Crystal record: CoTiAl (F-43m)

CoTiAl was built from CoCuAl (I-4m2; itself made from Al2Cu by substitution) by replacing Cu by Ti.

How was it computed?
We optimised the atoms and lattice with plane-wave r2SCAN in VASP, keeping the symmetry. We then ran LAK (VASP) on the result. For comparison we relaxed it with PBEsol (VASP) and the machine-learned potential SevenNet-l3i5.

Computing times, on virtual CPUs of a shared Intel Xeon server
Method | k-points | One run
r2SCAN (VASP) | 12×12×12 | not given
r2SCAN (GPAW) | 12×12×12 | 80 s on 2 CPUs
PBEsol (VASP) | 12×12×12 | not given
LAK (VASP) | 12×12×12 | not given
SevenNet-l3i5 | n/a | under 1 s on 1 CPU
One run is the wall time to compute the 3-atom cell from scratch, at fixed geometry with those k-points, plus any analysis of its bands, orbitals and charges, which differs between methods.

A machine-learned potential finds that this structure, once disturbed, distorts and gains at least 801 meV per atom. The properties listed below are for a state with no moment on Co. The Fermi velocity is from interpolated bands, which at times puts it 10 to 20% too low. The density of states is a broadened average over interpolated bands, and can be 20% or more from the value at the Fermi level itself.

Where are the atoms?
The crystal is cubic (F-43m). Its primitive cell in fractional coordinates:
a, b, c = 4.116, 4.116, 4.116 Å; α, β, γ = 60°, 60°, 60°
Al 0.75 0.75 0.75
Co 0.25 0.25 0.25
Ti 0.5 0.5 0.5

What does the calculation predict?
Property | Method and value
Formation energy (eV/atom) | r2SCAN gives 0.515, PBEsol gives 0.434, SevenNet-l3i5 gives 0.220
Volume per atom (Å³) | r2SCAN gives 16.43, PBEsol gives 16.07, SevenNet-l3i5 gives 16.84
Density of states at E_F (states/eV per atom) | r2SCAN gives 1.05, PBEsol gives 1.18, LAK gives 0.96
Mean Fermi velocity (10⁵ m/s) | r2SCAN gives 3.4, PBEsol gives 3.1, LAK gives 3.5

It has no band gap in r2SCAN, and the states at the Fermi level are mainly Co d and Ti d.

What is known of its stability?
At 0 K, SevenNet-l3i5 finds almost no stiffness against one strain. In r2SCAN it is unstable against its elements.